W5Ag3 (C2/m)

This crystal was derived from Mo5Ag3 (C2/m; itself made from Mo by substitution) by replacing Mo by W.

Method
r2SCAN: meta-GGA DFT (VASP), gave the structure
PBEsol: plane-wave DFT (VASP), relaxed for itself
PET-OMat-S: machine-learned potential, relaxed for itself

Computing times, on virtual CPUs of a shared Intel Xeon server
Method | k-points | One run
r2SCAN (VASP) | 9×9×7 | 3.6 min on 6 CPUs
PBEsol (VASP) | 9×9×7 | 4.2 min on 2 CPUs
LAK (VASP) | 9×9×7 | 4.9 min on 6 CPUs
PET-OMat-S | n/a | under 1 s on 1 CPU
One run is the wall time to compute the 8-atom cell from scratch, at fixed geometry with those k-points, plus any analysis of its bands, orbitals and charges, which differs between methods.

A machine-learned potential finds that this structure, once disturbed, distorts and gains at least 18 meV per atom. The density of states is a broadened average over interpolated bands, and can be 20% or more from the value at the Fermi level itself.

Structure
data_W5Ag3
_symmetry_space_group_name_H-M 'C2/m'
_symmetry_Int_Tables_number 12
_cell_length_a 9.86
_cell_length_b 4.534
_cell_length_c 6.295
_cell_angle_alpha 90
_cell_angle_beta 111.64
_cell_angle_gamma 90
loop_
_atom_site_label
_atom_site_fract_x
_atom_site_fract_y
_atom_site_fract_z
W1 0.4886 0 0.249
W2 0.7428 0 0.1152
W3 0 0 0.5
Ag1 0 0 0
Ag2 0.2463 0 0.3854

Properties
Formation energy (eV/atom): r2SCAN gives 0.698, PBEsol gives 0.626, PET-OMat-S gives 0.638
Volume per atom (Å³): r2SCAN gives 16.35, PBEsol gives 16.02, PET-OMat-S gives 16.58
Bulk modulus (GPa): PET-OMat-S gives 205
Density of states at E_F (states/eV per atom): r2SCAN gives 0.68, PBEsol gives 0.71

It has no band gap in r2SCAN, and the states at the Fermi level are mainly W d.

Stability
At 0 K, PET-OMat-S finds it unstable, with imaginary vibration in a supercell of 64 atoms (down to 40i cm⁻¹). In r2SCAN it is unstable against its elements.